Crystal record: CoGaO3 (P63/mmc)

This crystal was built from VGaO3 (P63/mmc) by replacing V by Co.

Method
Structure relaxed by r2SCAN in our DFT code. Relaxed separately: the hybrid HSE06 (our DFT code), PBEsol (our DFT code) and the machine-learned potential PET-OMat-S.

Computing times, on virtual CPUs of a shared AMD EPYC server
Method | k-points | One run
r2SCAN (our DFT code) | 11×11×3 | 24 s on 1 CPU
PBEsol (our DFT code) | 11×11×3 | 19 s on 1 CPU
TM (VASP) | 11×11×3 | not given
LAK (VASP) | 11×11×3 | not given
HSE12s (our DFT code) | 10×10×3 | 30 s on 4 CPUs
HSE06 (our DFT code) | 10×10×3 | 35 s on 4 CPUs
PET-OMat-S | n/a | under 1 s on 1 CPU
One run is the wall time to compute the 10-atom cell from scratch, at fixed geometry with those k-points, plus any analysis of its bands, orbitals and charges, which differs between methods.

The properties listed below are for a state with no moment on Co.

Structure
data_CoGaO3
_symmetry_space_group_name_H-M 'P63/mmc'
_symmetry_Int_Tables_number 194
_cell_length_a 3.083
_cell_length_b 3.083
_cell_length_c 11.689
_cell_angle_alpha 90
_cell_angle_beta 90
_cell_angle_gamma 120
loop_
_atom_site_label
_atom_site_fract_x
_atom_site_fract_y
_atom_site_fract_z
O1 0 0 0.25
O2 0.3333 0.6667 0.0764
Co1 0 0 0
Ga1 0.3333 0.6667 0.25

Ga has 5 O at 1.78 to 2.03 Å; Co has 6 O at 1.99 Å.

Properties
Property | r2SCAN | HSE06 | PBEsol | PET-OMat-S
Band gap (eV) | 1.74 | 4.09 | 0.78 | n/a
Formation energy (eV/atom) | −1.557 | −1.501 | −1.354 | n/a
Volume per atom (Å³) | 9.62 | 9.58 | 9.59 | 10.27
Bulk modulus (GPa) | n/a | 234 | 223 | 161
Harmonic-mean electron mass (m_e) | 2.010 | 1.628 | 2.240 | n/a
Harmonic-mean hole mass (m_e) | 6.95 | n/a | n/a | n/a
Shear modulus (GPa) | n/a | 114 | 94 | 75

In r2SCAN the gap is indirect; the valence edge is mainly Co d; the conduction edge is mainly Co d. PBEsol+DMFT in the program w2dynamics has no result, as its moments came out too far above those with which the cell was relaxed.

Stability
At 0 K, r2SCAN finds no imaginary vibration at the zone centre.